Computed properties of AcRuCoO6 (P-31m)

This crystal was derived from AcRuCoO6 (P312) by rearranging the Co and Ru atoms into a pattern of space group P-31m. Under r2SCAN, the cell relaxed in another spin state than its last run found. The relaxed state has a net moment of 2.0 μB per cell, against 8.0, and lies 0.441 eV per cell higher. The last r2SCAN run on this cell left a force of 1.15 eV/Å and a stress of 4.3 GPa, so it isn't at rest in the electronic state that this run found. That state may be a false one, with values that are far off.

r2SCAN: meta-GGA DFT (VASP), gave the structure
PBEsol: plane-wave DFT (VASP), relaxed for itself
PET-OMat-S: machine-learned potential, relaxed for itself
optPBE-vdW: plane-wave DFT (VASP), at the r2SCAN geometry

Computing times, on virtual CPUs of a shared Intel Xeon server
Method | k-points | One run
r2SCAN (VASP) | 7×7×3 | 45 min on 16 CPUs
PBEsol (VASP) | 7×7×3 | 4 min on 16 CPUs
optPBE-vdW (VASP) | 7×7×3 | 8.4 min on 6 CPUs
PET-OMat-S | n/a | under 1 s on 1 CPU
One run is the wall time to compute the 18-atom cell from scratch, at fixed geometry with those k-points, plus any analysis of its bands, orbitals and charges, which differs between methods.

r2SCAN often misses the gap of magnetic compounds like this one. optPBE-vdW is a nonlocal van der Waals functional whose exchange was fitted to molecular dimers. Bulk AcRuCoO6 (P-31m order) was computed with parallel spins. At its relaxed geometry under PBEsol, one antiparallel start ends about 90 meV per magnetic atom higher, and no other order was tried. That test may not hold for r2SCAN, which finds much larger moments.

Trigonal, P-31m (No. 162), with a = 5.093 Å, c = 10.540 Å
O 6k (0, 0.3751, 0.3986), 6k (0, 0.6039, 0.0986)
Co 2c (1/3, 2/3, 0)
Ru 2d (1/3, 2/3, 1/2)
Ac 2e (0, 0, 0.2263)

Ac has 6 O at 2.43 to 2.64 Å; Co has 6 O at 1.88 Å; Ru has 6 O at 1.93 Å.

Property | Method and value
Formation energy (eV/atom) | r2SCAN gives −1.874
Spin moment per atom (μB) | r2SCAN gives 0.44, PBEsol gives 0.11, optPBE-vdW gives 0.11
Volume per atom (Å³) | r2SCAN gives 13.15, PET-OMat-S gives 13.52
Bulk modulus (GPa) | PET-OMat-S gives 106

It has no band gap in r2SCAN.

At 0 K, PET-OMat-S finds it unstable, with imaginary vibration in a supercell of 72 atoms (down to 32i cm⁻¹). In r2SCAN another ordering, of space group P-31c, lies 60 meV/atom lower.